Relaxed structures: YNbO4

In YNbO4, one O atom in 16 (4-fold site) was replaced by H or Br. All runs used one cell of 24 atoms, in which the atoms and the lattice relaxed.

YNbO4 (C2/c), relaxed in BEEF-vdW (VASP):
{"group": "C2/c", "cell": {"a": 7.337, "b": 11.16, "c": 5.21, "beta": 133.99}, "sites": [["Nb", "4e", 0, 0.3803, 0.75], ["O", "8f", 0.1665, 0.2884, 0.6643], ["O", "8f", 0.2475, 0.0359, 0.8184], ["Y", "4e", 0, 0.1258, 0.25]]}

H substituting for O (4-fold site) in YNbO4 (C2/c), 1 in 16, spin-polarized, relaxed in r2SCAN (VASP):
24
Lattice="-0.1641 -5.4748 -3.7949 -0.1661 5.4977 -3.8276 7.0551 -0.0014 -0.0031" pbc="T T T"
H 4.278 -0.381 -6.847
Nb 2.316 1.19 -6.699
O 0.512 -0.3 -6.494
O 5.636 3.195 -5.206
O 2.095 -2.304 -5.061
O 2.667 0.352 -5.012
Nb 0.663 -1.154 -4.763
Y 4.207 -1.443 -4.705
Y 0.609 4.075 -4.748
O 5.85 0.338 -4.634
O 6.314 -2.298 -4.419
O 2.747 3.212 -4.314
O 3.967 -3.247 -3.212
O 0.377 2.296 -3.188
O 0.891 -0.337 -3.048
Nb 6.001 1.144 -2.856
Y 2.515 1.432 -2.884
Y 6.091 -4.008 -2.805
O 4.215 -0.304 -2.742
O 1.109 -3.136 -2.494
O 4.629 2.344 -2.528
O 6.2 0.373 -1.087
Nb 4.31 -1.129 -0.953
O 2.498 0.347 -0.807

H substituting for O (4-fold site) in YNbO4 (C2/c), 1 in 16, spin-polarized, relaxed in PBEsol (VASP):
24
Lattice="-0.1794 -5.4361 -3.8013 -0.1689 5.4475 -3.8182 6.9674 0.0067 0.0174" pbc="T T T"
H 4.12 -0.329 -6.808
Nb 2.285 1.143 -6.681
O 0.509 -0.303 -6.51
O 5.527 3.171 -5.182
O 2.055 -2.3 -5.07
O 2.589 0.327 -4.96
Nb 0.651 -1.121 -4.756
Y 4.144 -1.448 -4.696
Y 0.597 4.03 -4.739
O 5.78 0.324 -4.63
O 6.235 -2.286 -4.397
O 2.725 3.171 -4.329
O 3.922 -3.231 -3.225
O 0.363 2.283 -3.205
O 0.837 -0.324 -3.014
Y 2.477 1.426 -2.87
Y 6.02 -3.974 -2.797
Nb 5.926 1.109 -2.837
O 4.158 -0.302 -2.733
O 1.091 -3.11 -2.484
O 4.574 2.342 -2.516
O 6.095 0.362 -1.039
Nb 4.263 -1.081 -0.927
O 2.49 0.337 -0.823

H substituting for O (4-fold site) in YNbO4 (C2/c), 1 in 16, spin-polarized, relaxed in BEEF-vdW (VASP):
24
Lattice="-0.1579 -5.5427 -3.7951 -0.1572 5.577 -3.844 7.1715 0.0003 -0.0222" pbc="T T T"
H 4.48 -0.44 -6.885
Nb 2.379 1.253 -6.729
O 0.488 -0.316 -6.481
O 5.743 3.269 -5.231
O 2.147 -2.322 -5.077
O 2.781 0.388 -5.072
Nb 0.683 -1.204 -4.778
Y 0.628 4.154 -4.771
Y 4.287 -1.438 -4.727
O 5.905 0.378 -4.632
O 6.416 -2.309 -4.434
O 2.799 3.281 -4.33
O 4.043 -3.29 -3.234
O 0.393 2.322 -3.197
O 0.967 -0.354 -3.093
Nb 6.105 1.204 -2.88
Y 2.564 1.446 -2.908
Y 6.193 -4.061 -2.81
O 4.241 -0.321 -2.737
O 1.121 -3.192 -2.481
O 4.701 2.369 -2.546
O 6.346 0.396 -1.132
Nb 4.373 -1.163 -0.971
O 2.497 0.367 -0.799

H substituting for O (4-fold site) in YNbO4 (C2/c), 1 in 16, spin-polarized, relaxed in HSE06 (VASP):
24
Lattice="-0.164 -5.4643 -3.7883 -0.1713 5.4916 -3.8272 7.0248 -0.0048 0.0029" pbc="T T T"
H 4.259 -0.387 -6.839
Nb 2.296 1.179 -6.69
O 0.504 -0.294 -6.487
O 5.614 3.196 -5.203
O 2.073 -2.282 -5.057
O 2.648 0.353 -5.013
Nb 0.654 -1.137 -4.757
Y 4.184 -1.445 -4.695
Y 0.601 4.067 -4.744
O 5.827 0.338 -4.624
O 6.29 -2.282 -4.404
O 2.731 3.222 -4.292
O 3.937 -3.249 -3.2
O 0.364 2.278 -3.187
O 0.885 -0.336 -3.048
Y 2.501 1.438 -2.879
Y 6.062 -3.992 -2.791
Nb 5.971 1.131 -2.848
O 4.2 -0.303 -2.746
O 1.116 -3.14 -2.487
O 4.613 2.324 -2.513
O 6.166 0.37 -1.086
Nb 4.288 -1.124 -0.963
O 2.49 0.349 -0.8

Br substituting for O (4-fold site) in YNbO4 (C2/c), 1 in 16, spin-polarized, relaxed in r2SCAN (VASP):
24
Lattice="-0.3841 -5.5238 -3.8452 0.0293 5.6099 -3.9865 7.2466 0.2664 0.0114" pbc="T T T"
Br 4.732 -0.307 -7.103
Nb 2.337 1.184 -6.876
O 0.585 -0.162 -6.659
O 5.924 3.63 -5.438
O 1.9 -2.262 -5.149
O 2.615 0.451 -5.086
Nb 0.495 -1.011 -4.863
Y 0.76 4.263 -4.901
Y 3.95 -1.463 -4.757
O 6.233 0.843 -4.681
O 6.292 -1.858 -4.468
O 2.831 3.301 -4.416
O 0.429 2.562 -3.26
O 0.909 -0.268 -3.15
Y 2.607 1.532 -2.952
Y 6.321 -3.64 -2.896
O 3.851 -2.921 -2.921
O 4.134 -0.232 -2.922
Nb 6.394 1.555 -2.899
O 1.042 -3.063 -2.456
O 4.757 2.358 -2.465
Nb 4.089 -1.49 -1.51
O 6.837 0.905 -1.165
O 2.677 0.321 -0.853

Br substituting for O (4-fold site) in YNbO4 (C2/c), 1 in 16, spin-polarized, relaxed in PBEsol (VASP):
24
Lattice="-0.364 -5.4758 -3.8333 0.0046 5.568 -3.9817 7.1492 0.2388 0.0194" pbc="T T T"
Br 4.668 -0.342 -7.07
Nb 2.313 1.166 -6.85
O 0.586 -0.147 -6.669
O 5.845 3.579 -5.439
O 1.869 -2.251 -5.147
O 2.568 0.432 -5.077
Nb 0.478 -0.982 -4.859
Y 0.726 4.223 -4.893
Y 3.897 -1.459 -4.71
O 6.148 0.812 -4.701
O 6.198 -1.869 -4.434
O 2.766 3.253 -4.388
O 0.384 2.539 -3.252
O 0.892 -0.261 -3.136
Y 6.232 -3.631 -2.888
O 3.789 -2.929 -2.91
O 4.147 -0.193 -2.914
Y 2.552 1.524 -2.923
Nb 6.265 1.489 -2.887
O 1.071 -3.042 -2.486
O 4.667 2.35 -2.44
Nb 4.032 -1.461 -1.483
O 6.731 0.869 -1.15
O 2.657 0.303 -0.841
